Relaxed structures: LiAlSi2O6

One point defect at a time was put into LiAlSi2O6: O vacancy (2-fold site); O vacancy (3-fold site); Al interstitial. The perfect cell has 40 atoms. Its lattice was held, and the atoms relaxed.

LiAlSi2O6 (C222), relaxed in r2SCAN+D3(BJ)-ATM:
{"group": "C222", "cell": {"a": 5.238, "b": 9.052, "c": 5.459}, "sites": [["Al", "2b", 0, 0.5, 0], ["Li", "2a", 0, 0, 0], ["O", "4h", 0, 0.2284, 0.5], ["O", "8l", 0.221, 0.3956, 0.1635], ["Si", "4k", 0.25, 0.25, 0.3316]]}

A neutral O vacancy (2-fold site) in LiAlSi2O6 (C222), 40-atom cell, relaxed in HSE06:
39
Lattice="-5.2385 0 -5.4741 5.2385 0 -5.4741 -5.2385 -9.0768 0" pbc="T T T"
Si -3.937 -6.742 -9.135
Si -1.282 -2.273 -9.149
O 0.129 -2.127 -8.338
O -5.229 -7.005 -8.201
O -2.619 -6.565 -8.211
O -2.619 -2.408 -8.211
Si 1.513 -2.3 -7.463
Si -6.545 -6.863 -7.277
Si -1.302 -6.742 -7.287
Si -3.957 -2.273 -7.274
O 1.611 -0.963 -6.531
O -6.676 -8.194 -6.357
O -6.406 -5.539 -6.353
O -1.116 -5.394 -6.41
O -4.072 -3.608 -6.361
O 1.228 -3.559 -6.442
O -3.792 -0.954 -6.351
O -1.461 -8.026 -6.319
Al -2.594 -9.074 -5.509
Li 0 -9.021 -5.474
Li -7.86 -4.554 -5.469
Al -5.239 -4.571 -5.474
Li -2.617 -4.554 -5.479
Al 0 -4.418 -5.474
Li 0 -0.116 -5.474
Al -7.883 -9.074 -5.439
O -3.801 -8.194 -4.591
O -9.016 -8.026 -4.63
O -4.071 -5.539 -4.595
O -6.405 -3.608 -4.587
O 3.792 -0.954 -4.598
O 1.116 -5.394 -4.539
O -1.228 -3.559 -4.506
O -1.611 -0.963 -4.418
Si -3.932 -6.863 -3.672
Si -1.513 -2.3 -3.486
O -5.248 -7.005 -2.748
O -2.619 -6.704 -2.737
O -0.129 -2.127 -2.61

A neutral O vacancy (2-fold site) in LiAlSi2O6 (C222), 40-atom cell, relaxed in PBEsol:
39
Lattice="-5.2652 0 -5.4826 5.2652 0 -5.4826 -5.2652 -9.1025 0" pbc="T T T"
Si -1.289 -2.281 -9.165
Si -3.957 -6.757 -9.15
O 0.131 -2.129 -8.355
O -5.255 -7.031 -8.213
O -2.633 -6.577 -8.224
O -2.633 -2.416 -8.224
Si 1.524 -2.306 -7.479
Si -6.578 -6.886 -7.287
Si -1.308 -6.757 -7.298
Si -3.976 -2.281 -7.283
O 1.24 -3.571 -6.451
O 1.614 -0.958 -6.546
O -6.703 -8.227 -6.367
O -6.445 -5.554 -6.36
O -1.124 -5.399 -6.422
O -4.087 -3.625 -6.37
O -3.816 -0.953 -6.356
O -1.464 -8.046 -6.321
Al -2.607 -9.099 -5.518
Li 0 -9.044 -5.483
Li -7.9 -4.569 -5.479
Al -5.265 -4.586 -5.483
Li -2.63 -4.569 -5.486
Al 0 -4.424 -5.483
Li 0 -0.129 -5.483
Al -7.923 -9.099 -5.447
O -3.828 -8.227 -4.598
O -9.066 -8.046 -4.644
O -4.086 -5.554 -4.605
O -6.444 -3.625 -4.596
O 3.816 -0.953 -4.609
O 1.125 -5.399 -4.543
O -1.24 -3.571 -4.514
O -1.614 -0.958 -4.419
Si -3.953 -6.886 -3.678
Si -1.524 -2.306 -3.487
O -5.276 -7.031 -2.752
O -2.633 -6.724 -2.741
O -0.131 -2.129 -2.61

A neutral O vacancy (2-fold site) in LiAlSi2O6 (C222), 40-atom cell, relaxed in r2SCAN:
39
Lattice="-5.2436 0 -5.4688 5.2436 0 -5.4688 -5.2436 -9.0719 0" pbc="T T T"
Si -3.941 -6.733 -9.126
Si -1.283 -2.274 -9.141
O 0.129 -2.123 -8.331
O -5.233 -7.006 -8.193
O -2.622 -6.558 -8.203
O -2.622 -2.408 -8.203
Si 1.517 -2.298 -7.461
Si -6.55 -6.865 -7.271
Si -1.303 -6.733 -7.28
Si -3.96 -2.274 -7.266
O 1.614 -0.955 -6.533
O -6.679 -8.199 -6.355
O -1.115 -5.381 -6.41
O -4.075 -3.611 -6.356
O 1.232 -3.554 -6.435
O -1.463 -8.013 -6.305
O -6.415 -5.541 -6.346
O -3.797 -0.954 -6.341
Al -2.596 -9.068 -5.504
Li 0 -9.013 -5.469
Li -7.867 -4.553 -5.464
Al -5.244 -4.573 -5.469
Li -2.62 -4.553 -5.473
Al 0 -4.408 -5.469
Li 0 -0.131 -5.469
Al -7.891 -9.068 -5.433
O -3.808 -8.199 -4.583
O -9.024 -8.013 -4.633
O -4.073 -5.541 -4.592
O -6.412 -3.611 -4.581
O 3.797 -0.954 -4.597
O 1.115 -5.381 -4.528
O -1.232 -3.554 -4.502
O -1.614 -0.955 -4.404
Si -3.937 -6.865 -3.667
Si -1.517 -2.298 -3.477
O -5.254 -7.006 -2.744
O -2.622 -6.704 -2.734
O -0.129 -2.123 -2.606

A neutral O vacancy (2-fold site) in LiAlSi2O6 (C222), 40-atom cell, relaxed in r2SCAN+D3(BJ)-ATM:
39
Lattice="-5.2381 0 -5.4589 5.2381 0 -5.4589 -5.2381 -9.0516 0" pbc="T T T"
Si -3.937 -6.715 -9.11
Si -1.281 -2.27 -9.125
O 0.132 -2.119 -8.321
O -5.227 -6.993 -8.18
O -2.619 -6.54 -8.188
O -2.619 -2.402 -8.188
Si 1.52 -2.292 -7.452
Si -6.543 -6.853 -7.258
Si -1.301 -6.715 -7.266
Si -3.957 -2.27 -7.252
O 1.613 -0.949 -6.527
O -1.114 -5.36 -6.402
O 1.235 -3.545 -6.425
O -6.667 -8.188 -6.345
O -1.461 -7.99 -6.287
O -6.41 -5.531 -6.334
O -4.069 -3.607 -6.345
O -3.795 -0.951 -6.327
Al -2.594 -9.047 -5.494
Li 0 -8.989 -5.459
Al -5.238 -4.566 -5.459
Li -7.859 -4.544 -5.455
Li -2.617 -4.544 -5.462
Al 0 -4.392 -5.459
Li 0 -0.137 -5.459
Al -7.883 -9.047 -5.423
O -3.809 -8.188 -4.572
O -9.015 -7.99 -4.631
O -4.066 -5.531 -4.584
O -6.408 -3.607 -4.573
O 3.795 -0.951 -4.591
O 1.114 -5.36 -4.516
O -1.235 -3.545 -4.493
O -1.613 -0.949 -4.39
Si -3.934 -6.853 -3.66
Si -1.52 -2.292 -3.466
O -5.249 -6.993 -2.737
O -2.619 -6.692 -2.729
O -0.132 -2.119 -2.597

A neutral O vacancy (3-fold site) in LiAlSi2O6 (C222), 40-atom cell, relaxed in HSE06:
39
Lattice="-5.2385 0 -5.4741 5.2385 0 -5.4741 -5.2385 -9.0768 0" pbc="T T T"
Li -2.619 -4.603 -10.851
O -1.401 -0.955 -10.041
Si -3.955 -6.86 -9.078
Si -1.326 -2.279 -9.109
O -2.725 -2.437 -8.31
O -5.255 -7.106 -8.131
O -2.656 -6.605 -8.147
O -0.088 -2.115 -8.075
Si -4.031 -2.227 -7.368
Si -1.293 -6.781 -7.293
Si 1.321 -2.291 -7.281
Si -6.573 -6.914 -7.202
O -4.218 -3.595 -6.511
O -1.396 -8.103 -6.364
O -1.125 -5.452 -6.389
O 1.538 -0.957 -6.379
O -6.705 -8.252 -6.275
O -6.404 -5.612 -6.259
O 1.232 -3.603 -6.334
O -3.753 -1.008 -6.332
Li -5.082 -8.95 -5.673
Li -2.618 -4.441 -5.594
Li -10.412 -9.07 -5.478
Al -5.24 -4.561 -5.476
Al 0.005 -4.498 -5.455
Al 2.694 0.001 -5.472
Al -2.561 -0.186 -5.31
O -1.149 -3.416 -4.703
O -3.722 -8.088 -4.625
O -4.009 -5.45 -4.587
O -8.956 -8.193 -4.495
O 1.069 -5.542 -4.524
O -6.366 -3.605 -4.542
Si -1.416 -2.062 -3.811
Si -3.903 -6.788 -3.672
O -5.271 -6.961 -2.822
O -2.683 -2.452 -2.833
O -0.091 -1.876 -2.823
O -2.641 -6.697 -2.658

A neutral O vacancy (3-fold site) in LiAlSi2O6 (C222), 40-atom cell, relaxed in PBEsol:
39
Lattice="-5.2652 0 -5.4826 5.2652 0 -5.4826 -5.2652 -9.1025 0" pbc="T T T"
Li -2.629 -4.62 -10.854
O -1.394 -0.952 -10.056
Si -3.978 -6.882 -9.089
Si -1.335 -2.284 -9.121
O -2.754 -2.445 -8.34
O -2.675 -6.617 -8.152
O -5.286 -7.134 -8.142
O -0.105 -2.118 -8.063
Si -4.057 -2.232 -7.382
Si -1.299 -6.798 -7.307
Si 1.325 -2.298 -7.292
Si -6.609 -6.936 -7.207
O -4.236 -3.612 -6.527
O -1.391 -8.129 -6.374
O -1.13 -5.46 -6.403
O 1.551 -0.957 -6.389
O -6.737 -8.284 -6.28
O -6.44 -5.628 -6.258
O 1.254 -3.62 -6.342
O -3.774 -1.008 -6.34
Li -5.107 -8.983 -5.676
Li -2.629 -4.447 -5.614
Li -10.461 -9.094 -5.487
Al -2.55 -9.101 -5.481
Al -5.263 -4.576 -5.482
Al 0.01 -4.508 -5.467
Al -2.572 -0.192 -5.313
O -1.154 -3.42 -4.721
O -3.739 -8.115 -4.635
O -4.014 -5.459 -4.597
O -9.004 -8.223 -4.499
O 1.077 -5.556 -4.53
O -6.396 -3.62 -4.544
Si -1.427 -2.06 -3.824
Si -3.921 -6.805 -3.68
O -2.713 -2.465 -2.86
O -5.305 -6.983 -2.842
O -0.105 -1.871 -2.82
O -2.661 -6.713 -2.652

A neutral O vacancy (3-fold site) in LiAlSi2O6 (C222), 40-atom cell, relaxed in r2SCAN:
39
Lattice="-5.2436 0 -5.4688 5.2436 0 -5.4688 -5.2436 -9.0719 0" pbc="T T T"
Li -2.616 -4.604 -10.829
O -1.392 -0.951 -10.031
Si -3.964 -6.858 -9.066
Si -1.329 -2.276 -9.097
O -2.743 -2.434 -8.321
O -5.271 -7.106 -8.129
O -2.67 -6.597 -8.128
O -0.105 -2.111 -8.043
Si -4.041 -2.225 -7.366
Si -1.295 -6.774 -7.293
Si 1.32 -2.289 -7.276
Si -6.582 -6.914 -7.189
O -4.224 -3.597 -6.514
O -1.389 -8.096 -6.361
O -1.119 -5.442 -6.392
O 1.549 -0.956 -6.376
O -6.709 -8.256 -6.266
O 1.246 -3.604 -6.329
O -3.756 -1.007 -6.328
O -6.406 -5.615 -6.241
Li -5.09 -8.966 -5.641
Li -2.616 -4.433 -5.6
Li -10.418 -9.063 -5.474
Al -2.538 -9.069 -5.469
Al -5.239 -4.561 -5.468
Al 0.012 -4.493 -5.454
Al -2.563 -0.188 -5.304
O -1.144 -3.408 -4.705
O -3.717 -8.085 -4.618
O -3.998 -5.443 -4.583
O -8.964 -8.191 -4.488
O 1.069 -5.539 -4.518
O -6.363 -3.604 -4.53
Si -1.422 -2.055 -3.813
Si -3.904 -6.782 -3.668
O -2.704 -2.455 -2.854
O -5.289 -6.957 -2.84
O -0.107 -1.867 -2.811
O -2.656 -6.692 -2.637

A neutral O vacancy (3-fold site) in LiAlSi2O6 (C222), 40-atom cell, relaxed in r2SCAN+D3(BJ)-ATM:
39
Lattice="-5.2381 0 -5.4589 5.2381 0 -5.4589 -5.2381 -9.0516 0" pbc="T T T"
Li -2.61 -4.596 -10.802
O -1.381 -0.946 -10.011
Si -1.328 -2.27 -9.078
Si -3.964 -6.844 -9.047
O -2.749 -2.426 -8.318
O -5.276 -7.094 -8.121
O -2.677 -6.582 -8.102
O -0.113 -2.106 -8.014
Si -4.041 -2.218 -7.357
Si -1.295 -6.757 -7.282
Si 1.319 -2.285 -7.263
Si -6.578 -6.902 -7.172
O -4.22 -3.593 -6.511
O -1.115 -5.425 -6.386
O 1.554 -0.952 -6.366
O -6.697 -8.244 -6.252
O -1.378 -8.078 -6.349
O 1.255 -3.599 -6.316
O -3.752 -1.005 -6.318
O -6.398 -5.605 -6.224
Li -5.082 -8.952 -5.624
Li -2.61 -4.42 -5.597
Li -10.403 -9.041 -5.464
Al -2.529 -9.048 -5.459
Al -5.229 -4.552 -5.457
Al 0.015 -4.481 -5.445
Al -2.559 -0.192 -5.291
O -1.14 -3.398 -4.701
O -3.709 -8.068 -4.609
O -3.983 -5.426 -4.575
O -8.953 -8.176 -4.477
O 1.07 -5.525 -4.508
O -6.352 -3.598 -4.517
Si -1.424 -2.046 -3.81
Si -3.901 -6.765 -3.662
O -5.294 -6.939 -2.852
O -2.71 -2.453 -2.86
O -0.115 -1.854 -2.804
O -2.665 -6.678 -2.618

A neutral Al interstitial in LiAlSi2O6 (C222), 40-atom cell, spin-polarized, relaxed in HSE06:
41
Lattice="-5.2385 0 -5.4741 5.2385 0 -5.4741 -5.2385 -9.0768 0" pbc="T T T"
O -4.046 -5.718 -9.921
O -3.799 -8.348 -9.647
Si -1.637 -2.152 -9.574
O -0.576 -0.97 -9.342
Si -4.045 -6.918 -8.86
Al 0.915 -0.833 -8.367
O -5.524 -7.007 -8.223
O -2.354 -2.424 -8.15
O -2.79 -6.605 -7.886
Si -3.725 -2.28 -7.294
Si -1.321 -6.826 -7.233
Si -6.689 -6.85 -7.102
O -4.152 -8.918 -6.924
Si 1.907 -2.549 -6.941
O -3.959 -3.62 -6.416
O -1.386 -8.175 -6.318
O -1.033 -5.545 -6.314
O -3.72 -0.982 -6.327
O -6.29 -5.588 -6.19
O 1.488 -3.914 -6.188
O -6.885 -8.119 -6.122
Al -2.888 -8.884 -5.763
Al -5.12 -4.522 -5.465
Li -5.238 -0.066 -5.49
Al 0.15 -4.68 -5.381
Li -2.489 -4.54 -5.435
O 2.642 -1.575 -5.377
Li -5.331 -8.883 -5.34
Li -7.703 -4.864 -5.151
Al -2.635 -0.182 -5.215
O -6.282 -3.557 -4.59
O -3.976 -5.451 -4.504
O -0.993 -3.664 -4.543
O -3.667 -8.103 -4.424
O -1.342 -1.051 -4.44
Si -3.954 -6.77 -3.564
Si -1.039 -2.382 -3.558
O 0.425 -2.072 -2.972
O -5.431 -6.982 -2.902
O -2.851 -6.578 -2.399
O -1.89 -2.791 -2.227

A neutral Al interstitial in LiAlSi2O6 (C222), 40-atom cell, spin-polarized, relaxed in PBEsol:
41
Lattice="-5.2652 0 -5.4826 5.2652 0 -5.4826 -5.2652 -9.1025 0" pbc="T T T"
O -4.066 -5.751 -9.947
O -3.814 -8.394 -9.653
Si -1.638 -2.159 -9.579
O -0.565 -0.971 -9.358
Si -4.075 -6.949 -8.868
Al 0.936 -0.836 -8.385
O -5.576 -7.042 -8.258
O -2.343 -2.43 -8.139
O -2.824 -6.612 -7.881
Si -3.744 -2.286 -7.314
Si -1.335 -6.838 -7.25
Si -6.733 -6.874 -7.118
O -4.173 -8.929 -6.941
Si 1.934 -2.538 -6.933
O -3.981 -3.633 -6.434
O -1.386 -8.195 -6.328
O -1.041 -5.545 -6.335
O -3.758 -0.975 -6.347
O -6.325 -5.603 -6.205
O 1.505 -3.922 -6.19
O -6.915 -8.151 -6.133
Al -2.898 -8.899 -5.773
Al -5.15 -4.532 -5.479
Li -5.266 -0.065 -5.503
Al 0.152 -4.692 -5.388
Li -2.504 -4.549 -5.45
O 2.657 -1.571 -5.376
Li -5.354 -8.909 -5.334
Al -2.647 -0.193 -5.234
Li -7.742 -4.887 -5.149
O -6.323 -3.577 -4.592
O -3.993 -5.459 -4.517
O -1.011 -3.69 -4.539
O -3.691 -8.132 -4.425
O -1.346 -1.052 -4.446
Si -3.984 -6.785 -3.571
Si -1.041 -2.393 -3.559
O 0.454 -2.084 -3.017
O -5.482 -7 -2.932
O -2.887 -6.592 -2.387
O -1.865 -2.788 -2.195

A neutral Al interstitial in LiAlSi2O6 (C222), 40-atom cell, spin-polarized, relaxed in r2SCAN:
41
Lattice="-5.2436 0 -5.4688 5.2436 0 -5.4688 -5.2436 -9.0719 0" pbc="T T T"
O -4.055 -5.719 -9.916
O -3.802 -8.345 -9.633
Si -1.632 -2.149 -9.559
O -0.575 -0.959 -9.333
Si -4.064 -6.915 -8.848
Al 0.919 -0.833 -8.361
O -5.554 -7.008 -8.231
O -2.336 -2.423 -8.126
O -2.815 -6.592 -7.865
Si -3.721 -2.277 -7.292
Si -1.334 -6.819 -7.236
Si -6.707 -6.848 -7.095
O -4.157 -8.905 -6.92
Si 1.919 -2.549 -6.934
O -3.964 -3.62 -6.418
O -1.39 -8.17 -6.319
O -1.031 -5.537 -6.322
O -3.73 -0.976 -6.326
O -6.295 -5.587 -6.185
O 1.505 -3.923 -6.189
O -6.891 -8.12 -6.114
Al -2.89 -8.879 -5.753
Al -5.123 -4.519 -5.462
Li -5.243 -0.058 -5.489
Al 0.154 -4.677 -5.386
Li -2.489 -4.538 -5.437
O 2.643 -1.574 -5.363
Li -5.335 -8.877 -5.325
Al -2.64 -0.186 -5.208
Li -7.705 -4.867 -5.128
O -6.282 -3.555 -4.58
O -3.974 -5.447 -4.501
O -0.993 -3.668 -4.537
O -3.666 -8.104 -4.408
O -1.348 -1.052 -4.426
Si -3.967 -6.766 -3.557
Si -1.027 -2.384 -3.552
O 0.451 -2.075 -2.996
O -5.461 -6.978 -2.925
O -2.879 -6.573 -2.374
O -1.865 -2.78 -2.206

A neutral Al interstitial in LiAlSi2O6 (C222), 40-atom cell, spin-polarized, relaxed in r2SCAN+D3(BJ)-ATM:
41
Lattice="-5.2381 0 -5.4589 5.2381 0 -5.4589 -5.2381 -9.0516 0" pbc="T T T"
O -4.049 -5.7 -9.894
O -3.798 -8.324 -9.614
Si -1.627 -2.145 -9.538
O -0.573 -0.953 -9.319
Si -4.066 -6.896 -8.83
Al 0.919 -0.831 -8.345
O -5.561 -6.992 -8.227
O -2.321 -2.415 -8.1
O -2.823 -6.573 -7.84
Si -3.714 -2.272 -7.28
Si -1.338 -6.805 -7.227
Si -6.706 -6.833 -7.083
O -4.157 -8.882 -6.905
Si 1.924 -2.541 -6.922
O -3.959 -3.613 -6.408
O -1.388 -8.157 -6.312
O -1.027 -5.525 -6.315
O -3.732 -0.97 -6.316
O -6.288 -5.574 -6.176
O 1.506 -3.917 -6.185
O -6.883 -8.104 -6.104
Al -2.887 -8.862 -5.742
Al -5.115 -4.511 -5.452
Li -5.237 -0.054 -5.48
Al 0.155 -4.664 -5.38
Li -2.486 -4.531 -5.432
O 2.64 -1.575 -5.352
Li -5.331 -8.854 -5.309
Al -2.639 -0.186 -5.197
Li -7.695 -4.857 -5.117
O -6.273 -3.551 -4.566
O -3.966 -5.438 -4.495
O -0.996 -3.659 -4.533
O -3.658 -8.094 -4.392
O -1.343 -1.044 -4.414
Si -3.967 -6.754 -3.549
Si -1.021 -2.378 -3.547
O 0.465 -2.077 -3.005
O -5.468 -6.964 -2.934
O -2.891 -6.557 -2.358
O -1.849 -2.77 -2.194
